Cubic NaCaTlSn from first principles

The starting structure is a calculated one from the Alexandria database (agm001336197).

r2SCAN: meta-GGA DFT (our DFT code), gave the structure
HSE06: hybrid DFT (VASP), at the r2SCAN geometry
PBEsol: plane-wave DFT (our DFT code), relaxed for itself
RPA@r2SCAN: random-phase approximation (VASP), at the r2SCAN geometry

Computing times, on virtual CPUs of a shared AMD EPYC server
Method | k-points | One run
r2SCAN (our DFT code) | 7×7×7 | 19 s on 1 CPU
r2SCAN (VASP) | 7×7×7 | not given
PBEsol (our DFT code) | 7×7×7 | 12 s on 1 CPU
mBJ (VASP) | 7×7×7 | not given
HSE06 (VASP) | 4×4×4 | not given
HISS (our DFT code) | 4×4×4 | 38 s on 1 CPU
RPA@r2SCAN (VASP) | n/a | not given
One run is the wall time to compute the 4-atom cell from scratch, at fixed geometry with those k-points, plus any analysis of its bands, orbitals and charges, which differs between methods. The RPA's time for a cell covers about twenty starts of its program, on the primitive cell and several k-meshes, which count as one run.

Spin-orbit coupling is left out of the properties listed below, though the crystal holds Tl. The RPA's numerical error is about 5 meV per atom in a crystal with a clear gap and 15 in one without, or at times three times that, so it doesn't resolve smaller differences.

Property | Method and value
Band gap (eV) | r2SCAN gives 0.23, HSE06 gives 0.36, PBEsol gives 0.13
Formation energy (eV/atom) | r2SCAN gives −0.427, PBEsol gives −0.396, RPA@r2SCAN gives −0.359
Volume per atom (Å³) | r2SCAN gives 27.68, PBEsol gives 26.87
Bulk modulus (GPa) | PBEsol gives 33
Shear modulus (GPa) | PBEsol gives 24
Debye temperature from elasticity (K) | PBEsol gives 221
Highest TO phonon at Γ (cm⁻¹) | PBEsol gives 166

At 0 K, PBEsol finds no imaginary vibration at the zone centre, though the machine-learned potential PET-OMat-S finds a vibration that is very soft or unstable.

The crystal is cubic (F-43m). Its primitive cell in extended XYZ format, in Å:
4
Lattice="0 3.8113 3.8113 3.8113 0 3.8113 3.8113 3.8113 0" pbc="T T T"
Na 0 0 0
Ca 3.811 3.811 3.811
Sn 1.906 1.906 1.906
Tl 5.717 5.717 5.717